Monoclinic AsSbSTe2 from first principles

AsSbSTe2 was built from BiSbSTe2 (C2/m; itself made from Sb2Te3 by substitution) by replacing Bi by As.

Structure relaxed by PBE+D3(BJ) in the program VASP. Relaxed separately: the machine-learned potential SevenNet-l3i5+D3(BJ).

Computing times, on virtual CPUs of a shared server
Method | k-points | One run
PBE+D3(BJ) (VASP) | 6×4×6 | 6.2 min on 1 CPU
SevenNet-l3i5+D3(BJ) | n/a | under 1 s on 1 CPU
One run is the wall time to compute the 10-atom cell from scratch, at fixed geometry with those k-points, plus any analysis of its bands, orbitals and charges, which differs between methods.

Spin-orbit coupling is left out of the properties listed below, though the crystal holds Te. The formation energy's elemental references include the S8 molecule.

The crystal is monoclinic, C2/m (No. 12), with a = 19.158 Å, b = 4.048 Å, c = 6.986 Å, β = 97.2°. Its sites are S 4i (0.1724, 0, 0.415); Sb 4i (0.6043, 0, 0.209); Te 4i (0.3103, 0, 0.132), 2a (0, 0, 0), 2d (0, 1/2, 1/2); As 4i (0.1028, 0, 0.682). Sb has 2 S at 2.72 and 4 Te at 3.02 to 3.08 Å.

Property | Method and value
Band gap (eV) | PBE+D3(BJ) gives 0.12
Formation energy (eV/atom) | PBE+D3(BJ) gives −0.102, SevenNet-l3i5+D3(BJ) gives −0.136
Volume per atom (Å³) | PBE+D3(BJ) gives 26.88, SevenNet-l3i5+D3(BJ) gives 26.54
Bulk modulus (GPa) | SevenNet-l3i5+D3(BJ) gives 35

The PBE+D3(BJ) gap is so narrow that the bands may be crossed or inverted.

At 0 K, SevenNet-l3i5+D3(BJ) finds no imaginary vibration in a supercell of 80 atoms.